Relaxed structures: K2PdC2

One point defect at a time was put into K2PdC2: C vacancy; Pd vacancy. The perfect cell has 30 atoms. Its lattice was held, and the atoms relaxed.

K2PdC2 (P-3m1), relaxed in LDA:
{"group": "P-3m1", "cell": {"a": 4.959, "c": 5.187}, "sites": [["C", "2c", 0, 0, 0.3786], ["K", "2d", "1/3", "2/3", 0.279], ["Pd", "1a", 0, 0, 0]]}

A neutral C vacancy in K2PdC2 (P-3m1), 30-atom cell, spin-polarized, relaxed in LDA:
{"group": "P31m", "cell": {"a": 8.59, "c": 10.374}, "sites": [["C", "1a", 0, 0, 0.2542], ["C", "1a", 0, 0, 0.6386], ["C", "1a", 0, 0, 0.7607], ["C", "2b", "1/3", "2/3", 0.1886], ["C", "2b", "1/3", "2/3", 0.31], ["C", "2b", "1/3", "2/3", 0.6887], ["C", "2b", "1/3", "2/3", 0.8101], ["K", "3c", 0, 0.3334, 0.6339], ["K", "3c", 0, 0.346, 0.1515], ["K", "3c", 0, 0.6616, 0.3558], ["K", "3c", 0, 0.6808, 0.868], ["Pd", "1a", 0, 0, 0.0741], ["Pd", "1a", 0, 0, 0.4421], ["Pd", "2b", "1/3", "2/3", 0.4992], ["Pd", "2b", "1/3", "2/3", 0.9993]]}

A neutral Pd vacancy in K2PdC2 (P-3m1), 30-atom cell, relaxed in LDA:
{"group": "P-31m", "cell": {"a": 8.59, "c": 10.374}, "sites": [["C", "2e", 0, 0, 0.1899], ["C", "2e", 0, 0, 0.3112], ["C", "4h", "1/3", "2/3", 0.1891], ["C", "4h", "1/3", "2/3", 0.3106], ["K", "6k", 0, 0.3223, 0.1361], ["K", "6k", 0, 0.3335, 0.6384], ["Pd", "1b", 0, 0, 0.5], ["Pd", "2c", "1/3", "2/3", 0], ["Pd", "2d", "1/3", "2/3", 0.5]]}
